Relaxed structures: LiFeSiO4

One point defect at a time was put into LiFeSiO4: O vacancy (site 2 of 4); O vacancy (site 3 of 4). The perfect cell has 28 atoms. Its lattice was held, and the atoms relaxed.

LiFeSiO4 (Pc), spin-polarized, relaxed in r2SCAN:
{"group": "Pc", "cell": {"a": 4.966, "b": 5.541, "c": 7.758, "beta": 129.05}, "sites": [["Fe", "2a", 0.2479, 0.3362, 0.7485], ["Li", "2a", 0.0008, 0.1651, 0.0001], ["O", "2a", 0.0376, 0.176, 0.4739], ["O", "2a", 0.4012, 0.3625, 0.2322], ["O", "2a", 0.6335, 0.2064, 0.0236], ["O", "2a", 0.9007, 0.3979, 0.772], ["Si", "2a", 0.7466, 0.3325, 0.2515]]}

LiFeSiO4 (Pc), spin-polarized, relaxed in PBEsol:
{"group": "Pc", "cell": {"a": 4.983, "b": 5.58, "c": 7.756, "beta": 129.26}, "sites": [["Fe", "2a", 0.2477, 0.3388, 0.7488], ["Li", "2a", 0, 0.1639, 0.9996], ["O", "2a", 0.0383, 0.1765, 0.4755], ["O", "2a", 0.4003, 0.3638, 0.2316], ["O", "2a", 0.6325, 0.207, 0.0224], ["O", "2a", 0.9024, 0.3976, 0.7721], ["Si", "2a", 0.7472, 0.3339, 0.2518]]}

LiFeSiO4 (Pc), spin-polarized, relaxed in HSE06:
{"group": "Pc", "cell": {"a": 4.995, "b": 5.575, "c": 7.772, "beta": 129.19}, "sites": [["Fe", "2a", 0.2474, 0.3388, 0.7484], ["Li", "2a", 0.0006, 0.1654, 0.0004], ["O", "2a", 0.0334, 0.1771, 0.4744], ["O", "2a", 0.4027, 0.365, 0.2306], ["O", "2a", 0.6328, 0.2097, 0.023], ["O", "2a", 0.9049, 0.4005, 0.7736], ["Si", "2a", 0.7468, 0.3335, 0.2515]]}

A neutral O vacancy (site 2 of 4) in LiFeSiO4 (Pc), 28-atom cell, spin-polarized, relaxed in r2SCAN:
27
Lattice="4.9661 5.5412 0.0033 -4.9661 5.5412 -0.0033 -4.891 0 6.0217" pbc="T T T"
O -0.332 4.544 0.165
Li 0.062 6.363 0.183
O -0.336 10.119 0.151
O -0.553 2.165 1.337
O -0.606 7.747 1.316
Fe -2.404 1.873 1.497
Si 0.055 3.677 1.497
Fe -2.456 7.436 1.523
Si 0.047 9.249 1.478
O -3.299 3.525 1.589
O 1.678 3.57 1.633
O -0.558 4.347 2.856
O -5.498 4.373 2.855
Li -2.477 4.633 2.967
O -2.784 6.5 3.149
Li -2.498 10.188 3.094
O -2.599 1.06 3.195
O -3.094 3.409 4.379
O -3.234 8.791 4.394
Si -2.241 1.998 4.515
Fe -4.934 3.668 4.517
Si -2.467 7.356 4.51
Fe -5.089 9.136 4.542
O -0.849 7.565 4.613
O -7.806 6.758 5.847
Li -4.828 0.905 5.928
O -2.963 6.64 5.901

A neutral O vacancy (site 2 of 4) in LiFeSiO4 (Pc), 28-atom cell, spin-polarized, relaxed in PBEsol:
27
Lattice="4.9834 5.5803 0.0012 -4.9834 5.5803 -0.0012 -4.9105 0 6.0042" pbc="T T T"
O -0.352 10.168 0.148
O -0.359 4.558 0.2
Li 0.142 6.342 0.29
O -0.49 2.108 1.297
O -0.609 7.773 1.255
Fe -2.364 1.918 1.454
Si 0.064 3.634 1.491
Fe -2.462 7.508 1.542
Si 0.045 9.273 1.467
O -3.313 3.539 1.591
O 1.692 3.618 1.641
O -5.541 4.377 2.834
O -0.626 4.24 2.86
Li -2.516 4.687 2.935
O -2.807 6.55 3.137
Li -2.482 10.276 3.073
O -2.481 1.131 3.193
O -3.149 3.519 4.382
O -3.256 8.873 4.386
Si -2.367 2.102 4.493
Fe -5.022 3.726 4.519
Si -2.486 7.428 4.491
Fe -5.113 9.248 4.544
O -0.852 7.623 4.58
O -7.78 6.842 5.818
Li -4.861 0.891 5.899
O -2.965 6.688 5.882

A neutral O vacancy (site 2 of 4) in LiFeSiO4 (Pc), 28-atom cell, spin-polarized, relaxed in HSE06:
27
Lattice="4.9955 5.5745 0.0053 -4.9955 5.5745 -0.0053 -4.9175 0 6.0179" pbc="T T T"
O -0.309 4.567 0.16
Li 0.096 6.386 0.223
O -0.324 10.179 0.156
O -0.566 2.192 1.325
O -0.619 7.802 1.295
Fe -2.411 1.903 1.497
Si 0.054 3.695 1.496
Fe -2.465 7.496 1.52
Si 0.045 9.298 1.474
O -3.334 3.532 1.595
O 1.673 3.578 1.642
O -0.57 4.361 2.847
O -5.534 4.374 2.854
Li -2.491 4.662 2.959
O -2.774 6.546 3.142
Li -2.51 10.243 3.089
O -2.586 1.076 3.192
O -3.13 3.422 4.363
O -3.261 8.826 4.384
Si -2.268 2.024 4.51
Fe -4.967 3.676 4.514
Si -2.481 7.405 4.508
Fe -5.117 9.194 4.537
O -0.866 7.621 4.621
O -7.85 6.822 5.843
Li -4.861 0.908 5.931
O -2.97 6.695 5.906

A neutral O vacancy (site 3 of 4) in LiFeSiO4 (Pc), 28-atom cell, spin-polarized, relaxed in PBEsol:
27
Lattice="4.9834 5.5803 0.0012 -4.9834 5.5803 -0.0012 -4.9105 0 6.0042" pbc="T T T"
Li -0.291 0.894 0.037
O -0.393 4.601 0.155
O -0.215 10.199 0.152
O -0.543 7.783 1.314
O -0.67 2.19 1.375
Fe -2.517 1.877 1.509
O 1.623 3.54 1.527
Si -0.007 3.695 1.472
Si 0.078 9.301 1.494
Fe -2.365 7.572 1.604
O -3.283 3.569 1.689
O -5.541 4.412 2.836
O -0.529 4.396 2.865
Li -2.444 4.689 3.032
Li -2.472 10.222 2.951
O -2.774 6.556 3.141
O -2.791 0.965 3.2
Si -2.336 1.932 4.423
O -3.022 8.955 4.352
O -3.116 3.345 4.487
Fe -4.981 3.72 4.51
Si -2.389 7.44 4.471
Fe -4.86 9.299 4.497
O -5.719 7.601 4.616
O -0.757 7.571 4.589
O -2.942 6.723 5.85
Li -4.873 6.471 5.997

A neutral O vacancy (site 3 of 4) in LiFeSiO4 (Pc), 28-atom cell, spin-polarized, relaxed in HSE06:
27
Lattice="4.9955 5.5745 0.0053 -4.9955 5.5745 -0.0053 -4.9175 0 6.0179" pbc="T T T"
Li -0.261 0.915 0.039
Li 0.023 6.488 0.011
O -0.355 4.592 0.142
O -0.231 10.192 0.139
O -0.466 7.799 1.319
O -0.664 2.228 1.356
Fe -2.51 1.945 1.504
O 1.636 3.546 1.539
Si 0.037 3.708 1.472
Si 0.1 9.311 1.486
O -3.274 3.639 1.642
Fe -2.317 7.545 1.722
O -5.519 4.403 2.84
O -0.509 4.381 2.87
Li -2.48 10.194 2.909
Li -2.435 4.668 3.029
O -2.762 0.971 3.112
O -2.78 6.487 3.244
Si -2.409 1.841 4.44
O -3.148 3.289 4.419
O -3.093 8.902 4.363
Fe -4.975 3.706 4.511
Si -2.423 7.413 4.517
Fe -4.919 9.256 4.511
O -5.807 7.6 4.635
O -0.802 7.604 4.63
O -2.949 6.736 5.906
